Crystal record: MgLa2CoAu (P4/mmm)

MgLa2CoAu was modelled from MgLa2CoAg (P4/mmm) by replacing Ag by Au.

VASP relaxed the cell in r2SCAN, with PBE PAW potentials (Mg, Co, La, Au), a 500 eV cutoff, Gaussian smearing of 0.1 eV. That geometry also served for the hybrid HSE06 (VASP). A copy was also relaxed with PBEsol (VASP) and the machine-learned potential MACE-MPA-0.

Computing times, on virtual CPUs of a shared Intel Xeon server
Method | k-points | One run
r2SCAN (VASP) | 7×7×7 | not given
PBEsol (VASP) | 7×7×7 | not given
SCAN (VASP) | 7×7×7 | not given
mBEEF (VASP) | 7×7×7 | not given
HSE06 (VASP) | 6×6×6 | not given
MACE-MPA-0 | n/a | under 1 s on 1 CPU
PBEsol+DMFT (w2dynamics) | 8×8×8 | 7.1 min on 8 CPUs
One run is the wall time to compute the 5-atom cell from scratch, at fixed geometry with those k-points, plus any analysis of its bands, orbitals and charges, which differs between methods. HSE06 (VASP) takes its exact exchange from every second k-point along each axis. DMFT's k-points and times are for primitive cells, which can have fewer atoms, and one run covers its bands and all the iterations of its loop.

A machine-learned potential finds that this structure, once disturbed, distorts and gains at least 78 meV per atom. The properties listed below are for a state with no moment on Co. HSE06 tends to make a metal's bands too wide and its moments too large, so a GGA is often nearer to measurement. The density of states is a broadened average over interpolated bands, and can be 20% or more from the value at the Fermi level itself.

{"space_group": "P4/mmm (No. 123)", "abc_angstrom": [5.133, 5.133, 4.903], "angles": [90, 90, 90], "sites": [["Mg", "1a", 0, 0, 0], ["Co", "1b", 0, 0, 0.5], ["Au", "1c", 0.5, 0.5, 0], ["La", "2e", 0, 0.5, 0.5]]}

At 0 K, MACE-MPA-0 finds a vibration that is very soft or unstable.

Method | Formation energy (eV/atom) | Volume per atom (Å³) | Bulk modulus (GPa) | Density of states at E_F (states/eV per atom)
r2SCAN | −0.267 | 25.84 | n/a | 0.58
HSE06 | n/a | n/a | n/a | 0.41
PBEsol | −0.244 | 24.94 | n/a | 0.62
MACE-MPA-0 | −0.263 | 26.51 | 43 | n/a

It has no band gap in r2SCAN. It has none in HSE06 either. r2SCAN in the program GPAW has no result, as it didn't converge within the allowed steps. PBEsol in the program GPAW has no result, as it didn't converge within the allowed steps. Dynamical mean-field theory (PBEsol+DMFT in w2dynamics; U = 7.3 eV and J = 0.88 eV on Co d; no 4f states) describes the paramagnet at 600 K. Such results depend on U and J. The paramagnet is a Fermi liquid. It has a mass enhancement of 1.0 and no large unscreened d moment.